Relaxed structures: La2Co2O3Se2

In La2Co2O3Se2, the spins of the Co atoms were started parallel, alternating in sign from one plane of Co to the next, or absent. The atoms, the lattice and the sizes of the moments relaxed in each state.

La2Co2O3Se2 (I4/mmm), spins ferromagnetic, relaxed in PBEsol (VASP):
{"group": "I4/mmm", "cell": {"a": 3.987, "c": 18.103}, "sites": [["Co", "4c", 0, 0.5, 0], ["La", "4e", 0, 0, 0.3187], ["O", "2b", 0, 0, 0.5], ["O", "4d", 0, 0.5, 0.25], ["Se", "4e", 0, 0, 0.093]]}

La2Co2O3Se2 (I4/mmm), spins alternating (101) planes, relaxed in PBEsol (VASP):
{"group": "I4/mmm", "cell": {"a": 3.967, "c": 17.679}, "sites": [["Co", "4c", 0, 0.5, 0], ["La", "4e", 0, 0, 0.321], ["O", "2b", 0, 0, 0.5], ["O", "4d", 0, 0.5, 0.25], ["Se", "4e", 0, 0, 0.0903]]}

La2Co2O3Se2 (I4/mmm), no spin, relaxed in PBEsol (VASP):
{"group": "I4/mmm", "cell": {"a": 3.983, "c": 16.916}, "sites": [["Co", "4c", 0, 0.5, 0], ["La", "4e", 0, 0, 0.324], ["O", "2b", 0, 0, 0.5], ["O", "4d", 0, 0.5, 0.25], ["Se", "4e", 0, 0, 0.0872]]}

La2Co2O3Se2 (I4/mmm), no spin, relaxed in LDA (CP2K):
{"group": "I4/mmm", "cell": {"a": 3.96, "c": 16.877}, "sites": [["Co", "4c", 0, 0.5, 0], ["La", "4e", 0, 0, 0.3246], ["O", "2b", 0, 0, 0.5], ["O", "4d", 0, 0.5, 0.25], ["Se", "4e", 0, 0, 0.0874]]}
